Relaxed structures: MoRe2O9

Biaxial strain was applied to MoRe2O9 in the (100) plane. Positive strain is tensile. The atoms and the rest of the lattice relaxed, so that the only stress is the imposed one.

MoRe2O9 (P4/mmm), -2% biaxial strain in the (100) plane, relaxed in PBEsol (VASP):
{"group": "Pmmm", "cell": {"a": 3.697, "b": 3.786, "c": 11.104}, "sites": [["Mo", "1a", 0, 0, 0], ["O", "1b", 0.5, 0, 0], ["O", "1c", 0, 0, 0.5], ["O", "1e", 0, 0.5, 0], ["O", "2q", 0, 0, 0.1685], ["O", "2r", 0, 0.5, 0.3343], ["O", "2s", 0.5, 0, 0.3343], ["Re", "2q", 0, 0, 0.333]]}

MoRe2O9 (P4/mmm), -1% biaxial strain in the (100) plane, relaxed in PBEsol (VASP):
{"group": "Pmmm", "cell": {"a": 3.735, "b": 3.779, "c": 11.217}, "sites": [["Mo", "1a", 0, 0, 0], ["O", "1b", 0.5, 0, 0], ["O", "1c", 0, 0, 0.5], ["O", "1e", 0, 0.5, 0], ["O", "2q", 0, 0, 0.1688], ["O", "2r", 0, 0.5, 0.3344], ["O", "2s", 0.5, 0, 0.3344], ["Re", "2q", 0, 0, 0.3331]]}

MoRe2O9 (P4/mmm), +1% biaxial strain in the (100) plane, relaxed in PBEsol (VASP):
{"group": "Pmmm", "cell": {"a": 3.766, "b": 3.81, "c": 11.443}, "sites": [["Mo", "1a", 0, 0, 0], ["O", "1b", 0.5, 0, 0], ["O", "1c", 0, 0, 0.5], ["O", "1e", 0, 0.5, 0], ["O", "2q", 0, 0, 0.1697], ["O", "2r", 0, 0.5, 0.3345], ["O", "2s", 0.5, 0, 0.3346], ["Re", "2q", 0, 0, 0.3331]]}

MoRe2O9 (P4/mmm), +2% biaxial strain in the (100) plane, relaxed in PBEsol (VASP):
{"group": "Pmmm", "cell": {"a": 3.76, "b": 3.848, "c": 11.557}, "sites": [["Mo", "1a", 0, 0, 0], ["O", "1b", 0.5, 0, 0], ["O", "1c", 0, 0, 0.5], ["O", "1e", 0, 0.5, 0], ["O", "2q", 0, 0, 0.1702], ["O", "2r", 0, 0.5, 0.3346], ["O", "2s", 0.5, 0, 0.3347], ["Re", "2q", 0, 0, 0.3332]]}

MoRe2O9 (P4/mmm), +2% biaxial strain in the (100) plane, relaxed in PBE (CP2K):
{"group": "Pmmm", "cell": {"a": 3.768, "b": 3.855, "c": 11.588}, "sites": [["Mo", "1a", 0, 0, 0], ["O", "1b", 0.5, 0, 0], ["O", "1c", 0, 0, 0.5], ["O", "1e", 0, 0.5, 0], ["O", "2q", 0, 0, 0.1735], ["O", "2r", 0, 0.5, 0.3361], ["O", "2s", 0.5, 0, 0.3362], ["Re", "2q", 0, 0, 0.3338]]}

MoRe2O9 (P4/mmm), +2% biaxial strain in the (100) plane, other dimensions held, relaxed in PBEsol (VASP):
{"group": "Pmmm", "cell": {"a": 3.772, "b": 3.848, "c": 11.557}, "sites": [["Mo", "1a", 0, 0, 0], ["O", "1b", 0.5, 0, 0], ["O", "1c", 0, 0, 0.5], ["O", "1e", 0, 0.5, 0], ["O", "2q", 0, 0, 0.1702], ["O", "2r", 0, 0.5, 0.3346], ["O", "2s", 0.5, 0, 0.3347], ["Re", "2q", 0, 0, 0.3332]]}
